Relaxed structures: MnPd3

Biaxial strain was applied to MnPd3 in the (100) plane. Positive strain is tensile. The atoms and the rest of the lattice relaxed, so that the only stress is the imposed one.

MnPd3 (I4/mmm), -2% biaxial strain in the (100) plane, spin-polarized, relaxed in r2SCAN (VASP):
{"group": "Immm", "cell": {"a": 3.839, "b": 4.025, "c": 15.287}, "sites": [["Mn", "4j", 0, 0.5, 0.3763], ["Pd", "2a", 0, 0, 0], ["Pd", "2c", 0, 0, 0.5], ["Pd", "4i", 0, 0, 0.2489], ["Pd", "4j", 0, 0.5, 0.1253]]}

MnPd3 (I4/mmm), -2% biaxial strain in the (100) plane, spin-polarized, relaxed in PBEsol (VASP):
{"group": "Immm", "cell": {"a": 3.789, "b": 3.974, "c": 15.068}, "sites": [["Mn", "4i", 0, 0, 0.1243], ["Pd", "2b", 0, 0.5, 0.5], ["Pd", "2d", 0, 0.5, 0], ["Pd", "4i", 0, 0, 0.3748], ["Pd", "4j", 0, 0.5, 0.2511]]}

MnPd3 (I4/mmm), -1% biaxial strain in the (100) plane, spin-polarized, relaxed in r2SCAN (VASP):
{"group": "Immm", "cell": {"a": 3.878, "b": 3.972, "c": 15.443}, "sites": [["Mn", "4j", 0, 0.5, 0.376], ["Pd", "2a", 0, 0, 0], ["Pd", "2c", 0, 0, 0.5], ["Pd", "4i", 0, 0, 0.2494], ["Pd", "4j", 0, 0.5, 0.1253]]}

MnPd3 (I4/mmm), -1% biaxial strain in the (100) plane, spin-polarized, relaxed in PBEsol (VASP):
{"group": "Immm", "cell": {"a": 3.828, "b": 3.921, "c": 15.222}, "sites": [["Mn", "4i", 0, 0, 0.1242], ["Pd", "2b", 0, 0.5, 0.5], ["Pd", "2d", 0, 0.5, 0], ["Pd", "4i", 0, 0, 0.3747], ["Pd", "4j", 0, 0.5, 0.2505]]}

MnPd3 (I4/mmm), +1% biaxial strain in the (100) plane, spin-polarized, relaxed in r2SCAN (VASP):
{"group": "Immm", "cell": {"a": 3.861, "b": 3.956, "c": 15.755}, "sites": [["Mn", "4i", 0, 0, 0.1239], ["Pd", "2b", 0, 0.5, 0.5], ["Pd", "2d", 0, 0.5, 0], ["Pd", "4i", 0, 0, 0.3746], ["Pd", "4j", 0, 0.5, 0.2505]]}

MnPd3 (I4/mmm), +1% biaxial strain in the (100) plane, spin-polarized, relaxed in PBEsol (VASP):
{"group": "Immm", "cell": {"a": 3.812, "b": 3.905, "c": 15.529}, "sites": [["Mn", "4i", 0, 0, 0.124], ["Pd", "2b", 0, 0.5, 0.5], ["Pd", "2d", 0, 0.5, 0], ["Pd", "4i", 0, 0, 0.3746], ["Pd", "4j", 0, 0.5, 0.2506]]}

MnPd3 (I4/mmm), +2% biaxial strain in the (100) plane, spin-polarized, relaxed in r2SCAN (VASP):
{"group": "Immm", "cell": {"a": 3.806, "b": 3.996, "c": 15.911}, "sites": [["Mn", "4j", 0, 0.5, 0.3765], ["Pd", "2a", 0, 0, 0], ["Pd", "2c", 0, 0, 0.5], ["Pd", "4i", 0, 0, 0.2489], ["Pd", "4j", 0, 0.5, 0.1256]]}

MnPd3 (I4/mmm), +2% biaxial strain in the (100) plane, spin-polarized, relaxed in PBEsol (VASP):
{"group": "Immm", "cell": {"a": 3.758, "b": 3.944, "c": 15.683}, "sites": [["Mn", "4i", 0, 0, 0.1239], ["Pd", "2b", 0, 0.5, 0.5], ["Pd", "2d", 0, 0.5, 0], ["Pd", "4i", 0, 0, 0.3745], ["Pd", "4j", 0, 0.5, 0.2512]]}

MnPd3 (I4/mmm), +2% biaxial strain in the (100) plane, other dimensions held, spin-polarized, relaxed in r2SCAN (VASP):
{"group": "Immm", "cell": {"a": 3.917, "b": 3.996, "c": 15.911}, "sites": [["Mn", "4j", 0, 0.5, 0.3765], ["Pd", "2a", 0, 0, 0], ["Pd", "2c", 0, 0, 0.5], ["Pd", "4i", 0, 0, 0.2496], ["Pd", "4j", 0, 0.5, 0.1254]]}

MnPd3 (I4/mmm), +2% biaxial strain in the (100) plane, other dimensions held, spin-polarized, relaxed in PBEsol (VASP):
{"group": "Immm", "cell": {"a": 3.867, "b": 3.944, "c": 15.683}, "sites": [["Mn", "4j", 0, 0.5, 0.3761], ["Pd", "2a", 0, 0, 0], ["Pd", "2c", 0, 0, 0.5], ["Pd", "4i", 0, 0, 0.2496], ["Pd", "4j", 0, 0.5, 0.1254]]}
